Relaxed structures: VCo3Ni4

Films of VCo3Ni4 with (100) faces were cut to different thicknesses. Each has the bulk's composition, and bare surfaces. Indices refer to the conventional cell of the ordered crystal (I4/mmm). On the tetragonal axes of the simpler crystal in which V and Co aren't told apart, (100) is of the type {110}. The in-plane lattice was held at the bulk's, and all atoms relaxed.

VCo3Ni4 (I4/mmm), spin-polarized, relaxed in PBEsol:
{"group": "I4/mmm", "cell": {"a": 3.436, "c": 14.276}, "sites": [["Co", "2b", 0, 0, 0.5], ["Co", "4e", 0, 0, 0.2523], ["Ni", "8g", 0, 0.5, 0.1255], ["V", "2a", 0, 0, 0]]}

The (100) surface of VCo3Ni4 (I4/mmm), 3.4 Å film, spin-polarized, relaxed in r2SCAN (doubtful):
16
Lattice="14.5429 0 0 0 3.4541 0 0 0 14.7182" pbc="T T F"
V 7.271 1.727 6.423
Ni 5.377 0 6.548
Ni 9.166 0 6.548
Co 3.628 1.727 6.515
Co 10.915 1.727 6.515
Ni 1.814 0 6.596
Ni 12.729 0 6.596
Co 0 1.727 6.624
Co 7.271 0 8.094
Ni 5.457 1.727 8.122
Ni 9.086 1.727 8.122
Co 3.644 0 8.203
Co 10.899 0 8.203
Ni 1.894 1.727 8.17
Ni 12.649 1.727 8.17
V 0 0 8.295

The (100) surface of VCo3Ni4 (I4/mmm), 3.4 Å film, spin-polarized, relaxed in PBEsol:
16
Lattice="14.2763 0 0 0 3.436 0 0 0 14.7182" pbc="T T F"
Ni 5.307 0 6.53
Ni 8.969 0 6.53
Ni 1.79 0 6.565
Ni 12.486 0 6.565
Co 3.571 1.718 6.592
V 7.138 1.718 6.619
Co 10.705 1.718 6.592
Co 0 1.718 6.692
Co 7.138 0 8.026
V 0 0 8.1
Co 3.567 0 8.126
Co 10.709 0 8.126
Ni 1.831 1.718 8.188
Ni 5.348 1.718 8.153
Ni 8.929 1.718 8.153
Ni 12.445 1.718 8.188

The (100) surface of VCo3Ni4 (I4/mmm), 5.2 Å film, spin-polarized, relaxed in r2SCAN (doubtful):
24
Lattice="14.5429 0 0 0 3.4541 0 0 0 16.4364" pbc="T T F"
Co 0 1.727 6.418
Ni 1.831 0 6.543
Ni 12.712 0 6.543
Co 3.614 1.727 6.504
V 7.271 1.727 6.5
Co 10.929 1.727 6.504
Ni 5.413 0 6.561
Ni 9.13 0 6.561
V 0 0 8.218
Co 3.636 0 8.218
Co 7.271 0 8.218
Co 10.907 0 8.218
Ni 1.831 1.727 8.218
Ni 5.453 1.727 8.218
Ni 9.09 1.727 8.218
Ni 12.712 1.727 8.218
Ni 1.831 0 9.893
Ni 5.413 0 9.876
Ni 9.13 0 9.876
Ni 12.712 0 9.893
Co 3.614 1.727 9.933
V 7.271 1.727 9.936
Co 10.929 1.727 9.933
Co 0 1.727 10.018

The (100) surface of VCo3Ni4 (I4/mmm), 5.2 Å film, spin-polarized, relaxed in PBEsol (doubtful):
24
Lattice="14.2763 0 0 0 3.436 0 0 0 16.4364" pbc="T T F"
Co 0 1.718 6.547
Co 3.565 1.718 6.52
V 7.138 1.718 6.53
Co 10.711 1.718 6.52
Ni 1.81 0 6.565
Ni 5.385 0 6.554
Ni 8.891 0 6.554
Ni 12.466 0 6.565
V 0 0 8.218
Co 3.604 0 8.218
Co 7.138 0 8.218
Co 10.672 0 8.218
Ni 1.834 1.718 8.218
Ni 5.375 1.718 8.218
Ni 8.902 1.718 8.218
Ni 12.443 1.718 8.218
Ni 1.81 0 9.871
Ni 5.385 0 9.882
Ni 8.891 0 9.882
Ni 12.466 0 9.871
Co 0 1.718 9.89
Co 3.565 1.718 9.917
V 7.138 1.718 9.906
Co 10.711 1.718 9.917

The (100) surface of VCo3Ni4 (I4/mmm), 6.9 Å film, spin-polarized, relaxed in r2SCAN (doubtful):
32
Lattice="14.5429 0 0 0 3.4541 0 0 0 18.1546" pbc="T T F"
Co 0 1.727 6.387
V 7.271 1.727 6.435
Ni 1.82 0 6.559
Ni 5.402 0 6.578
Ni 9.141 0 6.578
Ni 12.723 0 6.559
Co 3.599 1.727 6.551
Co 10.944 1.727 6.551
Co 7.271 0 8.137
V 0 0 8.16
Co 3.641 0 8.205
Co 10.902 0 8.205
Ni 1.804 1.727 8.222
Ni 5.484 1.727 8.203
Ni 9.059 1.727 8.203
Ni 12.739 1.727 8.222
Ni 5.468 0 9.932
Ni 9.075 0 9.932
Co 3.63 1.727 9.949
Co 10.912 1.727 9.949
Ni 1.787 0 9.952
Ni 12.756 0 9.952
Co 0 1.727 10.018
V 7.271 1.727 9.994
Co 3.673 0 11.604
Co 10.87 0 11.604
Ni 1.869 1.727 11.576
Ni 5.451 1.727 11.596
Ni 9.091 1.727 11.596
Ni 12.674 1.727 11.576
V 0 0 11.719
Co 7.271 0 11.767

The (100) surface of VCo3Ni4 (I4/mmm), 6.9 Å film, spin-polarized, relaxed in PBEsol (doubtful):
32
Lattice="14.2763 0 0 0 3.436 0 0 0 18.1546" pbc="T T F"
Ni 1.824 0 6.547
Ni 12.452 0 6.547
Co 3.584 1.718 6.544
Co 10.692 1.718 6.544
Ni 5.371 0 6.568
Ni 8.905 0 6.568
Co 0 1.718 6.553
V 7.138 1.718 6.579
V 0 0 8.101
Co 3.589 0 8.153
Co 7.138 0 8.174
Co 10.687 0 8.153
Ni 1.814 1.718 8.205
Ni 5.355 1.718 8.229
Ni 8.921 1.718 8.229
Ni 12.462 1.718 8.205
Ni 1.783 0 9.925
Ni 5.324 0 9.949
Ni 8.952 0 9.949
Ni 12.494 0 9.925
Co 0 1.718 9.98
Co 3.549 1.718 10.001
Co 10.728 1.718 10.001
V 7.138 1.718 10.053
V 0 0 11.575
Co 3.554 0 11.611
Co 7.138 0 11.602
Co 10.722 0 11.611
Ni 1.767 1.718 11.587
Ni 5.314 1.718 11.608
Ni 8.962 1.718 11.608
Ni 12.51 1.718 11.587

The (100) surface of VCo3Ni4 (I4/mmm), 8.6 Å film, spin-polarized, relaxed in r2SCAN (doubtful):
40
Lattice="14.5429 0 0 0 3.4541 0 0 0 19.8727" pbc="T T F"
Co 0 1.727 6.387
V 7.271 1.727 6.423
Co 3.595 1.727 6.526
Co 10.948 1.727 6.526
Ni 1.826 0 6.553
Ni 5.4 0 6.58
Ni 9.143 0 6.58
Ni 12.717 0 6.553
Co 7.271 0 8.135
V 0 0 8.157
Co 3.647 0 8.223
Co 10.896 0 8.223
Ni 1.822 1.727 8.218
Ni 5.481 1.727 8.211
Ni 9.062 1.727 8.211
Ni 12.721 1.727 8.218
Ni 1.801 0 9.936
Ni 5.483 0 9.936
Ni 9.06 0 9.936
Ni 12.742 0 9.936
Co 0 1.727 9.936
Co 3.631 1.727 9.936
V 7.271 1.727 9.936
Co 10.912 1.727 9.936
Co 3.647 0 11.649
Co 10.896 0 11.649
V 0 0 11.716
Co 7.271 0 11.737
Ni 1.822 1.727 11.655
Ni 5.481 1.727 11.662
Ni 9.062 1.727 11.662
Ni 12.721 1.727 11.655
Ni 1.826 0 13.32
Ni 5.4 0 13.293
Ni 9.143 0 13.293
Ni 12.717 0 13.32
Co 3.595 1.727 13.347
Co 10.948 1.727 13.347
V 7.271 1.727 13.45
Co 0 1.727 13.486

The (100) surface of VCo3Ni4 (I4/mmm), 8.6 Å film, spin-polarized, relaxed in PBEsol (doubtful):
40
Lattice="14.2763 0 0 0 3.436 0 0 0 19.8727" pbc="T T F"
Ni 5.367 0 6.549
Ni 8.91 0 6.549
Co 3.562 1.718 6.538
V 7.138 1.718 6.539
Co 10.714 1.718 6.538
Ni 1.807 0 6.569
Ni 12.469 0 6.569
Co 0 1.718 6.567
V 0 0 8.178
Co 3.599 0 8.174
Co 7.138 0 8.161
Co 10.677 0 8.174
Ni 1.817 1.718 8.227
Ni 5.368 1.718 8.213
Ni 8.908 1.718 8.213
Ni 12.459 1.718 8.227
Ni 1.806 0 9.936
Ni 5.36 0 9.936
Ni 8.916 0 9.936
Ni 12.47 0 9.936
Co 0 1.718 9.936
Co 3.555 1.718 9.936
V 7.138 1.718 9.936
Co 10.722 1.718 9.936
Ni 1.817 1.718 11.646
Ni 12.459 1.718 11.646
V 0 0 11.694
Co 3.599 0 11.699
Co 7.138 0 11.712
Co 10.677 0 11.699
Ni 5.368 1.718 11.659
Ni 8.908 1.718 11.659
Ni 1.807 0 13.303
Ni 5.367 0 13.324
Ni 8.91 0 13.324
Ni 12.469 0 13.303
Co 0 1.718 13.306
Co 3.562 1.718 13.335
V 7.138 1.718 13.334
Co 10.714 1.718 13.335
